Computed properties of BeCu4S5 (R3m)

BeCu4S5 was derived from BeZn4S5 (R3m; itself made from ZnS by substitution) by replacing Zn by Cu.

We optimised the atoms and lattice with plane-wave r2SCAN in VASP, keeping the symmetry. For comparison we relaxed it with PBEsol (VASP) and the machine-learned potential PET-OMat-S.

Computing times, on virtual CPUs of a shared Intel Xeon server
Method | k-points | One run
r2SCAN (VASP) | 9×9×9 | 4.6 min on 16 CPUs
PBEsol (VASP) | 9×9×9 | 4.6 min on 2 CPUs
HSE06 (VASP) | 5×5×5 | 33 min on 16 CPUs
PET-OMat-S | n/a | under 1 s on 1 CPU
One run is the wall time to compute the 10-atom cell from scratch, at fixed geometry with those k-points, plus any analysis of its bands, orbitals and charges, which differs between methods.

The formation energy's elemental references include the S8 molecule. The density of states is a broadened average over interpolated bands, and can be 20% or more from the value at the Fermi level itself.

Property | r2SCAN | PBEsol | PET-OMat-S
Formation energy (eV/atom) | −0.451 | −0.375 | −0.344
Volume per atom (Å³) | 16.67 | 16.32 | 16.99
Bulk modulus (GPa) | n/a | n/a | 84
Density of states at E_F (states/eV per atom) | 0.64 | 0.62 | n/a

It has no band gap in r2SCAN, and the states at the Fermi level are mainly Cu d and S p.

At 0 K, PET-OMat-S finds no imaginary vibration in a supercell of 40 atoms.

{"space_group": "R3m (No. 160, hexagonal axes)", "abc_angstrom": [3.578, 3.578, 45.092], "angles": [90, 90, 120], "sites": [["Be", "3a", 0, 0, 0.1999], ["S", "3a", 0, 0, 0.9496], ["S", "3a", 0, 0, 0.547], ["S", "3a", 0, 0, 0.1529], ["S", "3a", 0, 0, 0.7516], ["S", "3a", 0, 0, 0.3506], ["Cu", "3a", 0, 0, 0.999], ["Cu", "3a", 0, 0, 0.5977], ["Cu", "3a", 0, 0, 0.8015], ["Cu", "3a", 0, 0, 0.4002]]}